Ge4SiC5 (Cm)

The starting structure is that of C (Fd-3m), with 1/10 of the C replaced by Si and 2/5 of the C replaced by Ge in one ordered arrangement.

Method
We optimised the atoms and lattice with plane-wave r2SCAN in VASP, keeping the symmetry. For comparison we relaxed it with the machine-learned potential MACE-MPA-0.

Computing times, on virtual CPUs of a shared Intel Xeon server
Method | k-points | One run
r2SCAN (VASP) | 9×7×9 | not given
r2SCAN (GPAW) | 9×7×9 | 7.7 min on 8 CPUs
revTPSS (VASP) | 9×7×9 | not given
MACE-MPA-0 | n/a | under 1 s on 1 CPU
One run is the wall time to compute the 10-atom cell from scratch, at fixed geometry with those k-points, plus any analysis of its bands, orbitals and charges, which differs between methods.

The formation energy's elemental references include diamond-cubic C. The density of states is a broadened average over interpolated bands, and can be 20% or more from the value at the Fermi level itself.

Properties
Formation energy (eV/atom): r2SCAN gives 0.561, MACE-MPA-0 gives 0.520
Volume per atom (Å³): r2SCAN gives 11.83, MACE-MPA-0 gives 12.08
Bulk modulus (GPa): MACE-MPA-0 gives 166
Density of states at E_F (states/eV per atom): r2SCAN gives 0.10

It has no band gap in r2SCAN.

Stability
At 0 K, MACE-MPA-0 finds no imaginary vibration in a supercell of 80 atoms. In r2SCAN it is unstable against its elements.

Structure
The crystal is monoclinic (Cm). Its primitive cell in POSCAR format:
Ge4SiC5
1.0
-3.1467 0 0
0 4.5855 -0.0096
1.5734 -2.3014 -8.1924
C Si Ge
5 1 4
Direct
0.0108 0.0112 0.0215
0.2814 0.5234 0.5629
0.789 0.7294 0.5779
0.2081 0.2418 0.4162
0.6035 0.633 0.207
0.5139 0.7913 0.0278
0.8952 0.0508 0.7904
0.3879 0.4206 0.7758
0.7056 0.9705 0.4113
0.1046 0.3778 0.2092